Computed properties of Ca2ThTe2S2 (Cmmm)

This crystal was modelled from Ca2ThTe4 (Cmmm) by replacing 50% of the Te by S in an ordered pattern.

Structure relaxed by r2SCAN in our DFT code. Also run on that structure: the hybrid HSE06 (VASP). Relaxed separately: PBEsol (our DFT code).

Computing times, on virtual CPUs of a shared AMD EPYC server
Method | k-points | One run
r2SCAN (our DFT code) | 4×4×6 | 62 s on 1 CPU
PBEsol (our DFT code) | 4×4×6 | 35 s on 1 CPU
r2SCAN+D3(BJ)-ATM (our DFT code) | 4×4×6 | 33 s on 1 CPU
HLE17 (VASP) | 4×4×6 | not given
M05 (VASP) | 2×2×3 | not given
HSE06 (VASP) | 2×2×3 | not given
One run is the wall time to compute the 7-atom cell from scratch, at fixed geometry with those k-points, plus any analysis of its bands, orbitals and charges, which differs between methods.

Spin-orbit coupling is left out of the properties listed below, though the crystal holds Te and Th. The formation energy's elemental references include the S8 molecule.

{"space_group": "Cmmm (No. 65)", "abc_angstrom": [8.215, 12.596, 4.244], "angles": [90, 90, 90], "sites": [["Ca", "4e", 0.25, 0.25, 0], ["Te", "4g", 0.2234, 0, 0], ["S", "4j", 0, 0.2779, 0.5], ["Th", "2c", 0, 0.5, 0.5]]}

Property | r2SCAN | HSE06 | PBEsol
Band gap (eV) | 1.12 | 1.36 | 0.50
Formation energy (eV/atom) | −1.971 | n/a | −1.687
Volume per atom (Å³) | 31.37 | n/a | 29.95
Mean static permittivity | 14.4 | n/a | n/a
Bulk modulus (GPa) | n/a | n/a | 39

In r2SCAN the gap is indirect; the valence edge is mainly Te p; the conduction edge is mainly Th d. M05 typically makes a semiconductor's gap 0.8 eV too wide. The hybrid M05 in the program VASP disagrees on the band gap, giving 2.21 eV.

At 0 K, r2SCAN finds no imaginary vibration at the zone centre. Its r2SCAN energy of mixing from Ca2ThTe4 and Ca2ThS4 in the Cmmm structure is +47 meV/atom.